Computed properties of ZrV2N4 (Cmcm)

ZrV2N4 was modelled from ZrTi2N4 (Cmcm) by replacing Ti by V.

Structure relaxed by r2SCAN in our DFT code. Relaxed separately: the hybrid HSE06 (our DFT code) and the machine-learned potential PET-OMat-S.

Computing times, on virtual CPUs of a shared AMD EPYC server
Method | k-points | One run
r2SCAN (our DFT code) | 11×11×3 | 83 s on 1 CPU
r2SCAN (VASP) | 11×11×3 | not given
r2SCAN+D3(BJ) (our DFT code) | 11×11×3 | 44 s on 1 CPU
HSE06 (our DFT code) | 10×10×3 | 51 s on 6 CPUs
PET-OMat-S | n/a | under 1 s on 1 CPU
PBEsol+DMFT (w2dynamics) | 12×12×4 | not given
One run is the wall time to compute the 14-atom cell from scratch, at fixed geometry with those k-points, plus any analysis of its bands, orbitals and charges, which differs between methods. DMFT's k-points and times are for primitive cells, which can have fewer atoms, and one run covers its bands and all the iterations of its loop.

A machine-learned potential finds that this structure, once disturbed, distorts and gains at least 5 meV per atom. HSE06 tends to make a metal's bands too wide and its moments too large, so a GGA is often nearer to measurement. The density of states is a broadened average over interpolated bands, and can be 20% or more from the value at the Fermi level itself.

Property | Method and value
Formation energy (eV/atom) | r2SCAN gives −1.292, HSE06 gives −1.148, PET-OMat-S gives −1.139
Volume per atom (Å³) | r2SCAN gives 9.67, HSE06 gives 9.49, PET-OMat-S gives 9.84
Density of states within 0.4 eV of E_F (states/eV per atom) | r2SCAN gives 0.53, HSE06 gives 0.27

It has no band gap in r2SCAN, and the states at the Fermi level are mainly V d. It has none in HSE06 either. The tight-binding model GFN1-xTB disagrees on the volume per atom, giving 8.23 Å³. Dynamical mean-field theory (PBEsol+DMFT in w2dynamics; U = 5.8 eV and J = 0.64 eV on V d; a static U of 6 eV on N p) describes the paramagnet at 600 K. Such results depend on U and J, and some true Mott insulators stay metals. The paramagnet is a Fermi liquid. It has a mass enhancement of 1.4 and no large unscreened d moment.

At 0 K, PET-OMat-S finds it unstable, with imaginary vibration at the zone centre (down to 51i cm⁻¹).

The crystal is orthorhombic (Cmcm). Its primitive cell in POSCAR format:
ZrV2N4
1.0
1.469 -4.7238 0
1.469 4.7238 0
0 0 9.7546
N V Zr
8 4 2
Direct
0 0 0
0 0 0.5
0.5529 0.4471 0.25
0.4471 0.5529 0.75
0.7301 0.2699 0.6148
0.2699 0.7301 0.3852
0.2699 0.7301 0.1148
0.7301 0.2699 0.8852
0.6239 0.3761 0.0656
0.3761 0.6239 0.9344
0.3761 0.6239 0.5656
0.6239 0.3761 0.4344
0.877 0.123 0.25
0.123 0.877 0.75